Relaxed structures from a DFT study of ZnO (P63mc) with Be on 6.25% of the Zn sites (2.6×10²¹ cm⁻³); periodic array of neutral dopants, at the undoped r2SCAN lattice

They can include metastable forms, forms that only their symmetry keeps from distorting, and reference structures, such as a clean host or a free molecule. Many lattices were held, and may come from another functional.

A doped cell (BeZn15O16), relaxed in r2SCAN on the undoped crystal's lattice:
{"group": "P3m1", "cell": {"a": 6.471, "c": 10.423}, "sites": [["Be", "1c", "2/3", "1/3", 0.0036], ["O", "1b", "1/3", "2/3", 0.4434], ["O", "1b", "1/3", "2/3", 0.937], ["O", "1c", "2/3", "1/3", 0.165], ["O", "1c", "2/3", "1/3", 0.6881], ["O", "3d", 0.1641, 0.3282, 0.693], ["O", "3d", 0.1673, 0.3347, 0.1889], ["O", "3d", 0.3347, 0.1674, 0.435], ["O", "3d", 0.3691, 0.1845, 0.9497], ["Zn", "1b", "1/3", "2/3", 0.2525], ["Zn", "1b", "1/3", "2/3", 0.7469], ["Zn", "1c", "2/3", "1/3", 0.499], ["Zn", "3d", 0.1647, 0.3293, 0.5004], ["Zn", "3d", 0.1672, 0.3345, 0.9991], ["Zn", "3d", 0.3395, 0.1697, 0.7576], ["Zn", "3d", 0.3398, 0.1699, 0.2431]]}
